Relaxed structures: Sc3AsTe3

One point defect at a time was put into Sc3AsTe3: Sc vacancy (next to 1 As and 5 Te); As vacancy. The perfect cell has 28 atoms. Its lattice was held, and the atoms relaxed.

Sc3AsTe3 (P21/m), relaxed in r2SCAN+D3(BJ):
{"group": "P2_1/m", "cell": {"a": 8.125, "b": 4.006, "c": 11.359, "beta": 90.08}, "sites": [["As", "2e", 0.1216, 0.75, 0.1216], ["Sc", "2e", 0.1093, 0.75, 0.8792], ["Sc", "2e", 0.1292, 0.75, 0.3699], ["Sc", "2e", 0.3544, 0.25, 0.1303], ["Te", "2e", 0.1308, 0.75, 0.6279], ["Te", "2e", 0.3746, 0.25, 0.8734], ["Te", "2e", 0.3795, 0.25, 0.3746]]}

A neutral Sc vacancy (next to 1 As and 5 Te) in Sc3AsTe3 (P21/m), 28-atom cell, relaxed in r2SCAN:
27
Lattice="0 -8.0748 0 8.2 0 0.024 -0.0262 4.0374 11.4541" pbc="T T T"
As 7.179 -7.069 1.404
Sc 0.873 -5.047 1.399
As 7.179 -3.025 1.404
Sc 0.88 -1.009 1.413
Te 3.079 -7.061 1.462
Sc 5.287 -5.047 1.485
Te 3.079 -3.032 1.462
Sc 5.285 -1.009 1.516
Te 1.037 -5.047 4.221
Sc 7.159 -3.058 4.246
Sc 7.159 1.039 4.246
Te 5.095 -5.047 4.293
Te 1.047 -1.009 4.285
Te 5.128 -1.009 4.332
Te 3.009 -3.071 7.172
Te 7.239 -3.099 7.189
Sc 1.039 -1.009 7.236
Te 3.009 1.052 7.172
Te 7.239 1.08 7.189
Sc 2.846 -3.056 9.973
Te 5.1 -1.009 9.998
Sc 2.846 1.038 9.973
Te 5.094 3.028 10.02
Sc 7.3 -3.053 10.068
As 0.97 -1.009 10.068
Sc 7.3 1.034 10.068
As 0.966 3.028 10.159

A neutral Sc vacancy (next to 1 As and 5 Te) in Sc3AsTe3 (P21/m), 28-atom cell, relaxed in PBEsol:
27
Lattice="0 -7.8922 0 8.0614 0 -0.0051 -0.0659 3.9461 11.2308" pbc="T T T"
As 7.049 -6.909 1.356
Sc 0.86 -4.933 1.36
Sc 5.189 -4.933 1.389
As 7.049 -2.956 1.356
Sc 0.866 -0.987 1.368
Te 3.03 -6.9 1.494
Te 3.03 -2.965 1.494
Sc 5.182 -0.987 1.459
Sc 7.034 -2.981 4.122
Sc 7.034 1.008 4.122
Te 1.056 -4.933 4.167
Te 4.967 -4.933 4.204
Te 1.076 -0.987 4.212
Te 4.993 -0.987 4.296
Te 2.893 -3.109 7.004
Te 7.112 -3.1 7.003
Te 2.893 1.136 7.004
Te 7.112 1.127 7.003
Sc 0.996 -0.987 7.098
Te 4.96 -0.987 9.677
Sc 2.77 -2.984 9.81
Sc 2.77 1.011 9.81
Te 4.959 2.96 9.762
Sc 7.128 -2.98 9.858
As 0.92 -0.987 9.861
Sc 7.128 1.007 9.858
As 0.912 2.96 9.914

A neutral Sc vacancy (next to 1 As and 5 Te) in Sc3AsTe3 (P21/m), 28-atom cell, relaxed in r2SCAN+D3(BJ):
27
Lattice="0 -8.0123 0 8.1249 0 0.0267 -0.0219 4.0062 11.3593" pbc="T T T"
As 7.112 -7.014 1.399
Sc 0.869 -5.008 1.394
As 7.112 -3.001 1.399
Sc 0.875 -1.002 1.395
Te 3.05 -7.007 1.466
Sc 5.234 -5.008 1.474
Te 3.05 -3.009 1.466
Sc 5.23 -1.002 1.509
Te 1.048 -5.008 4.21
Sc 7.092 -3.033 4.217
Sc 7.092 1.03 4.217
Te 5.027 -5.008 4.276
Te 1.059 -1.002 4.251
Te 5.057 -1.002 4.32
Te 3.005 -3.058 7.092
Te 7.154 -3.08 7.129
Te 3.005 1.055 7.092
Te 7.154 1.077 7.129
Sc 1.034 -1.002 7.172
Sc 2.833 -3.032 9.887
Te 5.055 -1.002 9.899
Sc 2.833 1.029 9.887
Te 5.051 3.005 9.927
Sc 7.235 -3.027 9.987
As 0.969 -1.002 9.982
Sc 7.235 1.024 9.987
As 0.964 3.005 10.055

A neutral As vacancy in Sc3AsTe3 (P21/m), 28-atom cell, relaxed in r2SCAN:
27
Lattice="0 -8.0748 0 8.2 0 0.024 -0.0262 4.0374 11.4541" pbc="T T T"
Sc 0.884 -5.047 1.344
Te 3.048 -7.087 1.427
As 7.207 -7.074 1.401
Te 3.048 -3.007 1.427
As 7.207 -3.019 1.401
Sc 5.298 -5.047 1.507
Sc 0.88 -1.009 1.477
Sc 5.31 -1.009 1.499
Te 1.032 -5.047 4.223
Te 5.089 -5.047 4.269
Sc 7.11 -3.022 4.255
Te 1.036 -1.009 4.279
Te 5.091 -1.009 4.301
Sc 7.11 1.003 4.255
Sc 1.054 -5.047 7.06
Te 7.157 -3.054 7.247
Te 3.061 -3.049 7.224
Te 3.061 1.031 7.224
Te 7.157 1.036 7.247
Sc 1.043 -1.009 7.254
Sc 2.94 -2.962 9.99
Te 5.115 -1.009 10.016
Sc 2.94 0.943 9.99
Te 5.113 3.028 10.035
Sc 7.246 -2.98 10.111
As 0.978 -1.009 10.063
Sc 7.246 0.961 10.111

A neutral As vacancy in Sc3AsTe3 (P21/m), 28-atom cell, relaxed in PBEsol:
27
Lattice="0 -7.8922 0 8.0614 0 -0.0051 -0.0659 3.9461 11.2308" pbc="T T T"
Sc 0.878 -4.933 1.318
As 7.083 -6.914 1.356
Sc 5.202 -4.933 1.437
As 7.083 -2.951 1.356
Sc 0.875 -0.987 1.419
Sc 5.209 -0.987 1.432
Te 3.012 -6.922 1.45
Te 3.012 -2.943 1.45
Sc 7.001 -2.955 4.135
Sc 7.001 0.982 4.135
Te 1.067 -4.933 4.168
Te 4.961 -4.933 4.192
Te 1.072 -0.987 4.197
Te 4.966 -0.987 4.233
Sc 0.984 -4.933 6.974
Te 3.014 -2.978 7.041
Te 3.014 1.005 7.041
Te 6.936 -2.981 7.059
Sc 0.977 -0.987 7.109
Te 6.936 1.008 7.059
Sc 2.836 -2.919 9.801
Te 4.977 -0.987 9.75
Sc 2.836 0.946 9.801
Te 4.976 2.96 9.762
Sc 7.092 -2.927 9.885
As 0.924 -0.987 9.853
Sc 7.092 0.954 9.885

A neutral As vacancy in Sc3AsTe3 (P21/m), 28-atom cell, relaxed in r2SCAN+D3(BJ):
27
Lattice="0 -8.0123 0 8.1249 0 0.0267 -0.0219 4.0062 11.3593" pbc="T T T"
Sc 0.879 -5.008 1.339
Te 3.023 -7.031 1.431
As 7.139 -7.02 1.395
Te 3.023 -2.984 1.431
As 7.139 -2.996 1.395
Sc 0.875 -1.002 1.449
Sc 5.242 -5.008 1.495
Sc 5.253 -1.002 1.492
Te 1.045 -5.008 4.198
Sc 7.047 -2.999 4.225
Te 1.049 -1.002 4.24
Sc 7.047 0.996 4.225
Te 5.022 -5.008 4.251
Te 5.025 -1.002 4.288
Sc 1.047 -5.008 7.023
Te 3.059 -3.025 7.146
Te 3.059 1.022 7.146
Te 7.072 -3.03 7.186
Sc 1.038 -1.002 7.186
Te 7.072 1.026 7.186
Sc 2.912 -2.951 9.905
Te 5.07 -1.002 9.921
Sc 2.912 0.948 9.905
Te 5.068 3.005 9.939
Sc 7.19 -2.966 10.029
As 0.976 -1.002 9.976
Sc 7.19 0.962 10.029
